Relaxed structures: Al4HfTiO10

In Al4HfTiO10, every Hf atom was replaced by Ge, Zr or Sn. Each began in the structure of Al4HfTiO10, and the atoms and the lattice relaxed within its symmetry.

Al4HfTiO10 (Amm2), relaxed in HSE06 (our DFT code):
{"group": "Amm2", "cell": {"a": 9.95, "b": 3.606, "c": 9.427}, "sites": [["Al", "4c", 0.1909, 0, 0.8615], ["Al", "4c", 0.2928, 0, 0.1387], ["Hf", "2b", 0.5, 0, 0.8144], ["O", "2a", 0, 0, 0.7623], ["O", "2b", 0.5, 0, 0.2228], ["O", "4c", 0.1274, 0, 0.045], ["O", "4c", 0.1781, 0, 0.3116], ["O", "4c", 0.3077, 0, 0.6907], ["O", "4c", 0.3565, 0, 0.9602], ["Ti", "2a", 0, 0, 0.185]]}

Al4HfTiO10 (Amm2), relaxed in BEEF-vdW (VASP):
{"group": "Amm2", "cell": {"a": 10.112, "b": 3.623, "c": 9.561}, "sites": [["Al", "4c", 0.1922, 0, 0.8613], ["Al", "4c", 0.2936, 0, 0.1385], ["Hf", "2b", 0.5, 0, 0.8171], ["O", "2a", 0, 0, 0.7615], ["O", "2b", 0.5, 0, 0.2264], ["O", "4c", 0.1285, 0, 0.044], ["O", "4c", 0.1794, 0, 0.3115], ["O", "4c", 0.3091, 0, 0.6906], ["O", "4c", 0.3574, 0, 0.9605], ["Ti", "2a", 0, 0, 0.1822]]}

Al4HfTiO10 (Amm2), relaxed in r2SCAN+D3(BJ)-ATM (our DFT code):
{"group": "Amm2", "cell": {"a": 9.925, "b": 3.604, "c": 9.418}, "sites": [["Al", "4c", 0.1906, 0, 0.8615], ["Al", "4c", 0.2939, 0, 0.1386], ["Hf", "2b", 0.5, 0, 0.8134], ["O", "2a", 0, 0, 0.7649], ["O", "2b", 0.5, 0, 0.2211], ["O", "4c", 0.1277, 0, 0.0451], ["O", "4c", 0.1792, 0, 0.3127], ["O", "4c", 0.3074, 0, 0.6896], ["O", "4c", 0.3572, 0, 0.9598], ["Ti", "2a", 0, 0, 0.1861]]}

Al4HfTiO10 (Amm2), relaxed in PBE0-1/3 (our DFT code):
{"group": "Amm2", "cell": {"a": 9.92, "b": 3.596, "c": 9.395}, "sites": [["Al", "4c", 0.1907, 0, 0.8616], ["Al", "4c", 0.2928, 0, 0.1386], ["Hf", "2b", 0.5, 0, 0.8141], ["O", "2a", 0, 0, 0.7623], ["O", "2b", 0.5, 0, 0.2223], ["O", "4c", 0.1273, 0, 0.0452], ["O", "4c", 0.1778, 0, 0.3117], ["O", "4c", 0.3075, 0, 0.6907], ["O", "4c", 0.3563, 0, 0.9601], ["Ti", "2a", 0, 0, 0.1853]]}

Al4HfTiO10 (Amm2), relaxed in LDA (SIESTA):
{"group": "Amm2", "cell": {"a": 9.793, "b": 3.597, "c": 9.384}, "sites": [["Al", "4c", 0.1898, 0, 0.8613], ["Al", "4c", 0.296, 0, 0.1391], ["Hf", "2b", 0.5, 0, 0.8119], ["O", "2a", 0, 0, 0.7668], ["O", "2b", 0.5, 0, 0.2194], ["O", "4c", 0.1274, 0, 0.0456], ["O", "4c", 0.18, 0, 0.3129], ["O", "4c", 0.3077, 0, 0.6893], ["O", "4c", 0.3587, 0, 0.9592], ["Ti", "2a", 0, 0, 0.1873]]}

Al4TiGeO10 (Amm2), relaxed in BEEF-vdW (VASP):
{"group": "Amm2", "cell": {"a": 9.723, "b": 3.601, "c": 9.487}, "sites": [["Al", "4c", 0.1954, 0, 0.8608], ["Al", "4c", 0.3116, 0, 0.1386], ["Ge", "2b", 0.5, 0, 0.8211], ["O", "2a", 0, 0, 0.7639], ["O", "2b", 0.5, 0, 0.247], ["O", "4c", 0.1348, 0, 0.0448], ["O", "4c", 0.1849, 0, 0.309], ["O", "4c", 0.3285, 0, 0.6871], ["O", "4c", 0.3653, 0, 0.9526], ["Ti", "2a", 0, 0, 0.1823]]}

Al4TiGeO10 (Amm2), relaxed in r2SCAN+D3(BJ)-ATM (our DFT code):
{"group": "Amm2", "cell": {"a": 9.54, "b": 3.576, "c": 9.325}, "sites": [["Al", "4c", 0.1953, 0, 0.8606], ["Al", "4c", 0.3125, 0, 0.1384], ["Ge", "2b", 0.5, 0, 0.8176], ["O", "2a", 0, 0, 0.7662], ["O", "2b", 0.5, 0, 0.2473], ["O", "4c", 0.1346, 0, 0.0453], ["O", "4c", 0.1855, 0, 0.3098], ["O", "4c", 0.3298, 0, 0.6861], ["O", "4c", 0.3664, 0, 0.9516], ["Ti", "2a", 0, 0, 0.1854]]}

Al4ZrTiO10 (Amm2), relaxed in BEEF-vdW (VASP):
{"group": "Amm2", "cell": {"a": 10.18, "b": 3.618, "c": 9.574}, "sites": [["Al", "4c", 0.1916, 0, 0.8611], ["Al", "4c", 0.2913, 0, 0.1388], ["O", "2a", 0, 0, 0.7608], ["O", "2b", 0.5, 0, 0.2242], ["O", "4c", 0.1278, 0, 0.0437], ["O", "4c", 0.1784, 0, 0.3116], ["O", "4c", 0.3066, 0, 0.6909], ["O", "4c", 0.3558, 0, 0.9612], ["Ti", "2a", 0, 0, 0.1815], ["Zr", "2b", 0.5, 0, 0.8187]]}

Al4TiSnO10 (Amm2), relaxed in PBEsol (our DFT code):
{"group": "Amm2", "cell": {"a": 9.855, "b": 3.626, "c": 9.484}, "sites": [["Al", "4c", 0.189, 0, 0.8613], ["Al", "4c", 0.2979, 0, 0.1391], ["O", "2a", 0, 0, 0.7655], ["O", "2b", 0.5, 0, 0.2225], ["O", "4c", 0.128, 0, 0.0459], ["O", "4c", 0.1791, 0, 0.3109], ["O", "4c", 0.3117, 0, 0.6894], ["O", "4c", 0.3542, 0, 0.9579], ["Sn", "2b", 0.5, 0, 0.8162], ["Ti", "2a", 0, 0, 0.1868]]}

Al4TiSnO10 (Amm2), relaxed in r2SCAN (our DFT code):
{"group": "Amm2", "cell": {"a": 9.869, "b": 3.614, "c": 9.458}, "sites": [["Al", "4c", 0.19, 0, 0.8616], ["Al", "4c", 0.2979, 0, 0.1386], ["O", "2a", 0, 0, 0.7655], ["O", "2b", 0.5, 0, 0.224], ["O", "4c", 0.1288, 0, 0.0457], ["O", "4c", 0.1798, 0, 0.3112], ["O", "4c", 0.3122, 0, 0.6891], ["O", "4c", 0.3549, 0, 0.9579], ["Sn", "2b", 0.5, 0, 0.8159], ["Ti", "2a", 0, 0, 0.1861]]}

Al4TiSnO10 (Amm2), relaxed in BEEF-vdW (VASP):
{"group": "Amm2", "cell": {"a": 10.062, "b": 3.628, "c": 9.598}, "sites": [["Al", "4c", 0.1903, 0, 0.8616], ["Al", "4c", 0.2965, 0, 0.1388], ["O", "2a", 0, 0, 0.7631], ["O", "2b", 0.5, 0, 0.2248], ["O", "4c", 0.1288, 0, 0.045], ["O", "4c", 0.1791, 0, 0.3105], ["O", "4c", 0.3116, 0, 0.6901], ["O", "4c", 0.3534, 0, 0.9589], ["Sn", "2b", 0.5, 0, 0.8196], ["Ti", "2a", 0, 0, 0.183]]}

Al4TiSnO10 (Amm2), relaxed in r2SCAN+D3(BJ)-ATM (our DFT code):
{"group": "Amm2", "cell": {"a": 9.846, "b": 3.609, "c": 9.439}, "sites": [["Al", "4c", 0.1898, 0, 0.8617], ["Al", "4c", 0.2981, 0, 0.1386], ["O", "2a", 0, 0, 0.766], ["O", "2b", 0.5, 0, 0.2234], ["O", "4c", 0.1287, 0, 0.0458], ["O", "4c", 0.1799, 0, 0.3115], ["O", "4c", 0.3121, 0, 0.6888], ["O", "4c", 0.355, 0, 0.9578], ["Sn", "2b", 0.5, 0, 0.8155], ["Ti", "2a", 0, 0, 0.1865]]}

Al4TiSnO10 (Amm2), relaxed in PBE0-1/3 (our DFT code):
{"group": "Amm2", "cell": {"a": 9.829, "b": 3.596, "c": 9.406}, "sites": [["Al", "4c", 0.1903, 0, 0.8617], ["Al", "4c", 0.2973, 0, 0.1386], ["O", "2a", 0, 0, 0.7633], ["O", "2b", 0.5, 0, 0.2261], ["O", "4c", 0.1286, 0, 0.0458], ["O", "4c", 0.1788, 0, 0.3106], ["O", "4c", 0.3126, 0, 0.6898], ["O", "4c", 0.3551, 0, 0.958], ["Sn", "2b", 0.5, 0, 0.8162], ["Ti", "2a", 0, 0, 0.1855]]}

Al4TiSnO10 (Amm2), relaxed in LDA (SIESTA):
{"group": "Amm2", "cell": {"a": 9.796, "b": 3.599, "c": 9.434}, "sites": [["Al", "4c", 0.1876, 0, 0.8612], ["Al", "4c", 0.2976, 0, 0.1396], ["O", "2a", 0, 0, 0.767], ["O", "2b", 0.5, 0, 0.2173], ["O", "4c", 0.1274, 0, 0.0462], ["O", "4c", 0.1792, 0, 0.3115], ["O", "4c", 0.3093, 0, 0.6891], ["O", "4c", 0.3527, 0, 0.9582], ["Sn", "2b", 0.5, 0, 0.8169], ["Ti", "2a", 0, 0, 0.1871]]}

Al4TiGeO10 (Amm2), held on the lattice of Al4HfTiO10, relaxed in HSE06 (our DFT code):
{"group": "Amm2", "cell": {"a": 9.95, "b": 3.606, "c": 9.427}, "sites": [["Al", "4c", 0.2011, 0, 0.8596], ["Al", "4c", 0.3092, 0, 0.141], ["Ge", "2b", 0.5, 0, 0.8252], ["O", "2a", 0, 0, 0.7528], ["O", "2b", 0.5, 0, 0.255], ["O", "4c", 0.136, 0, 0.0428], ["O", "4c", 0.1854, 0, 0.3063], ["O", "4c", 0.3307, 0, 0.6912], ["O", "4c", 0.366, 0, 0.9549], ["Ti", "2a", 0, 0, 0.1755]]}

Al4TiGeO10 (Amm2), held on the lattice of Al4HfTiO10, relaxed in PBEsol (our DFT code):
{"group": "Amm2", "cell": {"a": 9.914, "b": 3.621, "c": 9.453}, "sites": [["Al", "4c", 0.1983, 0, 0.8593], ["Al", "4c", 0.3098, 0, 0.1407], ["Ge", "2b", 0.5, 0, 0.8239], ["O", "2a", 0, 0, 0.7578], ["O", "2b", 0.5, 0, 0.2505], ["O", "4c", 0.135, 0, 0.0435], ["O", "4c", 0.1846, 0, 0.3068], ["O", "4c", 0.3293, 0, 0.6901], ["O", "4c", 0.3651, 0, 0.954], ["Ti", "2a", 0, 0, 0.1788]]}

Al4TiGeO10 (Amm2), held on the lattice of Al4HfTiO10, relaxed in r2SCAN (our DFT code):
{"group": "Amm2", "cell": {"a": 9.951, "b": 3.609, "c": 9.437}, "sites": [["Al", "4c", 0.2003, 0, 0.8596], ["Al", "4c", 0.3097, 0, 0.1407], ["Ge", "2b", 0.5, 0, 0.8248], ["O", "2a", 0, 0, 0.7559], ["O", "2b", 0.5, 0, 0.2534], ["O", "4c", 0.1361, 0, 0.0429], ["O", "4c", 0.1859, 0, 0.307], ["O", "4c", 0.33, 0, 0.6901], ["O", "4c", 0.366, 0, 0.9544], ["Ti", "2a", 0, 0, 0.1768]]}

Al4TiGeO10 (Amm2), held on the lattice of Al4HfTiO10, relaxed in BEEF-vdW (VASP):
{"group": "Amm2", "cell": {"a": 10.113, "b": 3.623, "c": 9.561}, "sites": [["Al", "4c", 0.2009, 0, 0.8595], ["Al", "4c", 0.3079, 0, 0.1412], ["Ge", "2b", 0.5, 0, 0.8294], ["O", "2a", 0, 0, 0.7526], ["O", "2b", 0.5, 0, 0.2538], ["O", "4c", 0.136, 0, 0.0418], ["O", "4c", 0.186, 0, 0.3068], ["O", "4c", 0.3275, 0, 0.6904], ["O", "4c", 0.3648, 0, 0.956], ["Ti", "2a", 0, 0, 0.1731]]}

Al4TiGeO10 (Amm2), held on the lattice of Al4HfTiO10, relaxed in r2SCAN+D3(BJ)-ATM (our DFT code):
{"group": "Amm2", "cell": {"a": 9.925, "b": 3.604, "c": 9.418}, "sites": [["Al", "4c", 0.1999, 0, 0.8596], ["Al", "4c", 0.3099, 0, 0.1405], ["Ge", "2b", 0.5, 0, 0.8242], ["O", "2a", 0, 0, 0.7569], ["O", "2b", 0.5, 0, 0.2528], ["O", "4c", 0.136, 0, 0.0431], ["O", "4c", 0.1858, 0, 0.3072], ["O", "4c", 0.33, 0, 0.6897], ["O", "4c", 0.366, 0, 0.9542], ["Ti", "2a", 0, 0, 0.1775]]}
